Relaxed structures: SrTiF6

In SrTiF6, every F atom was replaced by Cl or Br. Each began in the structure of SrTiF6, and the atoms and the lattice relaxed within its symmetry.

SrTiF6 (R-3m), relaxed in WC (Quantum ESPRESSO):
{"group": "R-3m", "cell": {"a": 7.157, "c": 6.985}, "sites": [["F", "18h", 0.0937, 0.5468, 0.3289], ["Sr", "3a", 0, 0, 0], ["Ti", "3b", 0, 0, 0.5]]}

SrTiF6 (R-3m), relaxed in rev-vdW-DF2 (CP2K):
{"group": "R-3m", "cell": {"a": 7.209, "c": 7.045}, "sites": [["F", "18h", 0.0938, 0.5469, 0.3288], ["Sr", "3a", 0, 0, 0], ["Ti", "3b", 0, 0, 0.5]]}

SrTiCl6 (R-3m), unstable to distortion according to a learned potential, relaxed in PBEsol (our DFT code):
{"group": "R-3m", "cell": {"a": 11.543, "c": 7.113}, "sites": [["Cl", "18h", 0.0948, 0.1897, 0.6926], ["Sr", "3a", 0, 0, 0], ["Ti", "3b", 0, 0, 0.5]]}

SrTiCl6 (R-3m), unstable to distortion according to a learned potential, relaxed in WC (Quantum ESPRESSO) (doubtful: it relaxed to a cell whose proportions differ from the given one's by over 8%):
{"group": "R-3m", "cell": {"a": 12.319, "c": 7.098}, "sites": [["Cl", "18h", 0.0891, 0.1781, 0.6932], ["Sr", "3a", 0, 0, 0], ["Ti", "3b", 0, 0, 0.5]]}

SrTiBr6 (R-3m), relaxed in PBEsol (our DFT code):
{"group": "R-3m", "cell": {"a": 12.416, "c": 7.367}, "sites": [["Br", "18h", 0.0952, 0.1903, 0.6962], ["Sr", "3a", 0, 0, 0], ["Ti", "3b", 0, 0, 0.5]]}

SrTiBr6 (R-3m), relaxed in WC (Quantum ESPRESSO):
{"group": "R-3m", "cell": {"a": 13.075, "c": 7.364}, "sites": [["Br", "18h", 0.0905, 0.181, 0.6966], ["Sr", "3a", 0, 0, 0], ["Ti", "3b", 0, 0, 0.5]]}

SrTiBr6 (R-3m), relaxed in rev-vdW-DF2 (CP2K):
{"group": "R-3m", "cell": {"a": 11.651, "c": 7.606}, "sites": [["Br", "18h", 0.102, 0.204, 0.6917], ["Sr", "3a", 0, 0, 0], ["Ti", "3b", 0, 0, 0.5]]}
